Relaxed structures: HfMoN2

Films of HfMoN2 with (11-20) faces were cut to different thicknesses. Each has the bulk's composition, and bare surfaces. The in-plane lattice was held at the bulk's, and all atoms relaxed.

The (11-20) surface of HfMoN2 (P-6m2), 3.6 Å film, relaxed in PBE:
8
Lattice="6.3026 0 0 0 4.4461 0 0 0 14.8194" pbc="T T F"
N 1 0.256 6.2
Hf 0.95 2.479 6.367
N 5.277 2.479 6.788
Mo 5.378 0.256 6.954
Mo 2.226 0.256 7.866
N 2.126 2.479 8.031
Hf 4.101 2.479 8.452
N 4.152 0.256 8.62

The (11-20) surface of HfMoN2 (P-6m2), 5.5 Å film, relaxed in PBE:
12
Lattice="6.3026 0 0 0 4.4461 0 0 0 16.6388" pbc="T T F"
N 1.219 0.256 6.118
Hf 1.077 2.479 6.354
N 5.397 2.479 6.731
Mo 5.604 0.256 7.084
Mo 1.563 0.256 8.319
N 3.791 0.256 8.319
N 1.818 2.479 8.319
Hf 4.049 2.479 8.319
Mo 5.604 0.256 9.554
N 5.397 2.479 9.908
Hf 1.077 2.479 10.285
N 1.219 0.256 10.52

The (11-20) surface of HfMoN2 (P-6m2), 7.3 Å film, relaxed in PBE:
16
Lattice="6.3026 0 0 0 4.4461 0 0 0 18.4582" pbc="T T F"
N 1.3 0.256 6.14
Hf 1.136 2.479 6.325
N 5.506 2.479 6.867
Mo 5.697 0.256 7.179
N 3.889 0.256 8.177
N 1.921 2.479 8.216
Mo 1.691 0.256 8.361
Hf 4.069 2.479 8.37
Mo 4.843 0.256 10.097
Hf 0.918 2.479 10.088
N 5.073 2.479 10.242
N 0.738 0.256 10.281
Mo 2.546 0.256 11.279
N 2.355 2.479 11.591
Hf 4.287 2.479 12.133
N 4.451 0.256 12.318

The (11-20) surface of HfMoN2 (P-6m2), 9.1 Å film, relaxed in PBE:
20
Lattice="6.3026 0 0 0 4.4461 0 0 0 20.2776" pbc="T T F"
N 1.076 0.256 6.28
Hf 0.981 2.479 6.364
N 5.321 2.479 6.783
Mo 5.414 0.256 7.063
N 1.942 2.479 8.145
Mo 2.035 0.256 8.152
Hf 4.099 2.479 8.422
N 4.017 0.256 8.716
N 1.283 0.256 10.139
Mo 5.458 0.256 10.139
Hf 1.144 2.479 10.139
N 5.369 2.479 10.139
N 4.017 0.256 11.562
Hf 4.099 2.479 11.855
Mo 2.035 0.256 12.125
N 1.942 2.479 12.133
Mo 5.414 0.256 13.215
N 5.321 2.479 13.495
Hf 0.981 2.479 13.914
N 1.076 0.256 13.998
